Relaxed structures: SiGe

One point defect at a time was put into SiGe: Ge vacancy (next to 4 Si); Cu interstitial. The perfect cell has 30 atoms. Its lattice was held, and the atoms relaxed.

SiGe (I-4m2), relaxed in PBE (GPAW):
{"group": "I-4m2", "cell": {"a": 3.97, "c": 28.035}, "sites": [["Ge", "2a", 0, 0, 0], ["Ge", "4e", 0, 0, 0.2001], ["Ge", "4f", 0, 0.5, 0.5523], ["Si", "2d", 0, 0.5, 0.75], ["Si", "4e", 0, 0, 0.3976], ["Si", "4f", 0, 0.5, 0.1498]]}

A neutral Ge vacancy (next to 4 Si) in SiGe (I-4m2), 30-atom cell, relaxed in PBE (GPAW):
29
Lattice="3.9697 3.9697 0 7.9394 -3.9697 0 -1.9849 -1.9849 -14.0174" pbc="T T T"
Ge 1.985 -1.985 -13.991
Ge 5.954 -1.985 -13.991
Ge 1.985 1.985 -13.989
Ge 5.976 -3.96 -12.498
Ge 1.963 -0.01 -12.498
Ge 5.955 0 -12.503
Si 3.994 -4.003 -11.086
Si 3.946 0.033 -11.086
Si 0 0 -11
Si 3.97 -1.985 -9.826
Si 8.038 -1.963 -9.665
Si 3.872 1.963 -9.665
Ge 1.973 -1.96 -8.392
Ge 5.966 -2.009 -8.392
Si 5.929 -4.135 -7.188
Si 2.01 0.165 -7.188
Si 5.955 0 -6.983
Ge 0 0 -5.76
Ge 3.926 0.024 -5.663
Ge 7.983 -0.024 -5.663
Si 7.926 -2.007 -4.251
Si 3.983 2.007 -4.251
Si 3.97 -1.985 -4.244
Si 5.951 -1.983 -2.895
Si 1.985 1.985 -2.908
Si 5.958 1.983 -2.895
Ge 1.99 -0.002 -1.47
Ge 5.955 0 -1.465
Ge 9.919 0.002 -1.47

A neutral Cu interstitial in SiGe (I-4m2), 30-atom cell, relaxed in PBE (GPAW):
31
Lattice="3.9697 3.9697 0 7.9394 -3.9697 0 -1.9849 -1.9849 -14.0174" pbc="T T T"
Ge -1.863 -1.984 -13.919
Ge 1.989 -1.985 -13.917
Ge 6.018 -1.985 -13.941
Ge 6.024 -3.964 -12.471
Ge 2.049 0 -12.464
Ge 6.014 -0.006 -12.47
Si 4.034 -3.97 -11.091
Si 0.062 0.007 -11.079
Si 4.036 -0.007 -11.079
Si 0.064 -1.985 -9.772
Si 4.04 -1.991 -9.771
Si 7.998 -1.978 -9.771
Ge 2.053 -1.985 -8.378
Ge 6.019 -1.985 -8.368
Ge 2.046 1.985 -8.378
Si 6.027 -3.974 -6.993
Si 2.049 0 -6.994
Si 6.011 0.005 -6.993
Ge 0.067 -0.044 -5.604
Ge 4.031 0.044 -5.604
Ge 8.004 0 -5.619
Si 8.006 -2.029 -4.197
Si 4.033 -1.94 -4.197
Si 4.035 1.985 -4.148
Cu 7.999 0 -2.875
Si 6.019 -1.984 -2.828
Si 2.05 1.986 -2.83
Si 6.019 1.983 -2.83
Ge 2.048 0 -1.436
Ge 5.96 0.003 -1.368
Ge 10.045 -0.003 -1.371
